Relaxed structures: CsAg3F6

In CsAg3F6, one Ag atom in 9 (site 1 of 3) was replaced by Cd or Hg. All runs used one cell of 30 atoms, in which the atoms and the lattice relaxed.

Cd substituting for Ag (site 1 of 3) in CsAg3F6 (P1), 1 in 9, spin-polarized, relaxed in r2SCAN (doubtful: the cells may be in different spin or electronic states, so their differences needn't come from the stated change):
30
Lattice="3.1836 2.0086 5.1046 6.2087 3.3818 -5.1866 -8.8921 5.4822 0.0168" pbc="T T T"
Cs -2.686 8.858 -5.146
Ag 3.232 5.359 -3.853
Ag 0.083 6.809 -3.065
F 4.792 4.61 -2.564
F -2.083 7.443 -2.556
F -1.28 4.448 -2.522
F 1.629 5.164 -2.539
Ag 0.262 3.586 -1.257
Cd 6.309 3.628 -1.292
F -4.218 8.057 -0.068
F -1.499 2.531 0.01
Cs 3.302 5.435 -0.028
Cs -2.767 5.475 -0.025
F 1.856 7.947 0.011
F 1.694 2.713 0.066
F -4.427 2.79 0.064
F -1.088 8.189 0.087
F 0.142 5.034 0.264
F -5.968 5.139 0.277
F 6.251 5.052 0.376
Ag 3.17 1.884 1.305
Ag 0.387 7.335 1.326
Ag -0.065 3.365 2.035
Ag -2.798 8.808 2.047
F 3.883 4.015 2.558
F -2.252 4.113 2.585
F -4.195 6.569 2.587
F -1.244 7.132 2.613
F 1.477 1.619 2.654
Ag -2.679 5.678 3.884

Cd substituting for Ag (site 1 of 3) in CsAg3F6 (P1), 1 in 9, spin-polarized, relaxed in PBEsol:
30
Lattice="3.22 2.0373 5.1541 6.1057 3.3149 -5.083 -8.8424 5.4661 -0.0403" pbc="T T T"
F 1.737 6.097 -4.99
Ag 3.18 5.286 -3.767
Ag 0.051 6.693 -3.043
F -1.33 4.432 -2.53
F 4.715 4.538 -2.5
F 1.581 5.058 -2.454
F -2.04 7.416 -2.521
Ag 0.212 3.576 -1.225
Cd 6.264 3.608 -1.195
F -4.19 8.003 -0.126
Cs 0.011 0.006 0.013
F -1.47 2.536 -0.026
Cs 3.264 5.366 0.05
Cs -2.772 5.453 0.001
F 1.646 2.706 0.139
F 1.876 7.922 0.057
F -1.1 8.172 0.196
F -5.926 5.141 0.301
F 0.116 5.059 0.296
F 6.179 5 0.514
Ag 3.15 1.876 1.365
Ag 0.399 7.317 1.383
Ag -0.071 3.368 2.005
Ag -2.843 8.692 2.004
F 3.898 4.017 2.641
F -2.152 4.125 2.618
F -4.133 6.587 2.597
F -1.215 7.047 2.684
F 1.452 1.743 2.764
Ag -2.614 5.699 3.931

Hg substituting for Ag (site 1 of 3) in CsAg3F6 (P1), 1 in 9, spin-polarized, relaxed in r2SCAN (doubtful: the cells may be in different spin or electronic states, so their differences needn't come from the stated change):
30
Lattice="3.1937 1.9852 5.1395 6.2528 3.433 -5.2727 -8.9261 5.4815 -0.0027" pbc="T T T"
Cs 6.246 3.43 -5.251
Ag 3.253 5.422 -3.97
Ag 0.145 6.831 -3.217
F 4.787 4.672 -2.693
F -1.238 4.485 -2.561
F 1.664 5.186 -2.639
F -2.026 7.51 -2.626
Ag 0.293 3.609 -1.297
Hg 6.363 3.65 -1.333
Cs 3.309 5.438 -0.094
F -1.508 2.545 -0.016
F 1.705 2.721 0.033
F -4.453 2.772 0.02
Cs -2.767 5.469 -0.035
F -4.271 8.006 -0.045
F 1.871 7.963 0.009
F 0.15 5.042 0.242
F -1.075 8.197 0.188
F -6.011 5.116 0.275
F 6.256 5.071 0.294
Ag 3.167 1.907 1.311
Ag 0.42 7.316 1.348
Ag -0.098 3.373 2.006
Ag -2.81 8.744 2.025
F 3.964 4.048 2.525
F 1.513 1.718 2.629
F -2.289 4.11 2.566
F -4.236 6.566 2.596
F -1.211 7.105 2.647
Ag -2.713 5.656 3.889

Hg substituting for Ag (site 1 of 3) in CsAg3F6 (P1), 1 in 9, spin-polarized, relaxed in PBEsol:
30
Lattice="3.2368 2.0372 5.1961 6.1347 3.3698 -5.1456 -8.8564 5.4708 -0.0613" pbc="T T T"
Ag 3.194 5.361 -3.86
Ag 0.093 6.728 -3.169
F -1.277 4.48 -2.555
F 4.697 4.601 -2.604
F -2.004 7.495 -2.57
F 1.617 5.115 -2.533
Ag 0.254 3.608 -1.251
Hg 6.308 3.645 -1.213
F -4.225 7.97 -0.079
Cs 0.007 0.01 0.004
F -1.47 2.549 -0.042
F -4.379 2.769 0.042
Cs 3.27 5.396 0.009
Cs -2.765 5.452 0.002
F 1.67 2.724 0.115
F 1.887 7.956 0.069
F -5.958 5.111 0.308
F 0.132 5.072 0.286
F -1.076 8.207 0.312
F 6.188 5.062 0.424
Ag 3.147 1.908 1.377
Ag 0.441 7.33 1.426
Ag -0.093 3.383 1.989
Ag -2.826 8.677 2.001
F -2.174 4.136 2.607
F 3.996 4.079 2.635
F -4.167 6.599 2.608
F 1.499 1.84 2.737
F -1.165 7.049 2.731
Ag -2.633 5.697 3.942

Hg substituting for Ag (site 1 of 3) in CsAg3F6 (P1), 1 in 9, spin-polarized, relaxed in HSE12s:
30
Lattice="3.2242 2.1014 5.2198 6.3085 3.5621 -5.3248 -8.8686 5.4884 0.0299" pbc="T T T"
Cs 6.283 3.553 -5.305
F 1.882 6.32 -5.277
Ag 3.325 5.554 -3.986
Ag 0.219 6.952 -3.246
F 4.812 4.847 -2.696
F 1.772 5.275 -2.658
F -1.984 7.696 -2.587
F -1.187 4.578 -2.547
Ag 0.366 3.677 -1.309
Hg 6.445 3.806 -1.341
Cs 3.363 5.618 -0.077
F 1.781 2.774 0.024
Cs -2.701 5.548 -0.002
F -1.462 2.569 0.092
F -4.148 8.126 0.116
F 1.984 8.164 0.146
F -5.979 5.101 0.212
F 0.204 5.072 0.181
F 6.314 5.258 0.178
F -0.946 8.386 0.293
Ag 3.212 2.021 1.341
Ag 0.522 7.521 1.446
Ag -0.072 3.436 2.038
Ag -2.693 8.942 2.095
F 1.615 1.724 2.627
F -2.295 4.274 2.639
F 3.954 4.272 2.585
F -4.168 6.729 2.679
F -1.061 7.239 2.75
Ag -2.623 5.784 3.958

Hg substituting for Ag (site 1 of 3) in CsAg3F6 (P1), 1 in 9, spin-polarized, relaxed in HSE06:
30
Lattice="3.2554 2.1546 5.2834 6.3722 3.6246 -5.3803 -8.9024 5.5084 0.0457" pbc="T T T"
F 1.925 6.382 -5.342
Ag 3.373 5.637 -4.03
Ag 0.255 7.018 -3.298
F 4.858 4.915 -2.739
F 1.814 5.379 -2.686
F -1.937 7.821 -2.583
F -1.16 4.624 -2.547
Hg 6.53 3.882 -1.352
Ag 0.402 3.717 -1.315
Cs 3.399 5.694 -0.084
Cs 9.593 5.772 -0.082
F 1.824 2.807 0.011
Cs -2.694 5.585 0.022
F -1.471 2.583 0.092
F 6.362 5.351 0.107
F -6.017 5.095 0.235
F 0.223 5.103 0.203
F -4.13 8.177 0.159
F 2.017 8.253 0.196
F -0.915 8.504 0.376
Ag 3.247 2.068 1.363
Ag 0.563 7.622 1.516
Ag -0.079 3.454 2.057
Ag -2.685 9.001 2.143
F 1.643 1.808 2.649
F 4.065 4.387 2.61
F -2.271 4.334 2.677
F -4.171 6.784 2.741
F -1.022 7.355 2.827
Ag -2.617 5.84 4.017
